Relaxed structures: Y2Sc3GaN6

In Y2Sc3GaN6, every Ga atom was replaced by B, Al or In. Each began in the structure of Y2Sc3GaN6, and the atoms and the lattice relaxed within its symmetry.

Y2Sc3AlN6 (P3m1), relaxed in PBEsol (VASP):
{"group": "P3m1", "cell": {"a": 3.22, "c": 15.68}, "sites": [["Al", "1a", 0, 0, 0.6602], ["N", "1a", 0, 0, 0.4257], ["N", "1a", 0, 0, 0.9141], ["N", "1b", "1/3", "2/3", 0.2622], ["N", "1b", "1/3", "2/3", 0.7305], ["N", "1c", "2/3", "1/3", 0.0777], ["N", "1c", "2/3", "1/3", 0.5886], ["Sc", "1b", "1/3", "2/3", 0.5079], ["Sc", "1b", "1/3", "2/3", 0.9963], ["Sc", "1c", "2/3", "1/3", 0.3444], ["Y", "1a", 0, 0, 0.1703], ["Y", "1c", "2/3", "1/3", 0.8221]]}

Y2Sc3InN6 (P3m1), held on the lattice of Y2Sc3GaN6, relaxed in PBEsol (VASP):
{"group": "P3m1", "cell": {"a": 3.245, "c": 15.665}, "sites": [["In", "1a", 0, 0, 0.6605], ["N", "1a", 0, 0, 0.4188], ["N", "1a", 0, 0, 0.9204], ["N", "1b", "1/3", "2/3", 0.2597], ["N", "1b", "1/3", "2/3", 0.7439], ["N", "1c", "2/3", "1/3", 0.0798], ["N", "1c", "2/3", "1/3", 0.5748], ["Sc", "1b", "1/3", "2/3", 0.0009], ["Sc", "1b", "1/3", "2/3", 0.4995], ["Sc", "1c", "2/3", "1/3", 0.3402], ["Y", "1a", 0, 0, 0.1706], ["Y", "1c", "2/3", "1/3", 0.831]]}
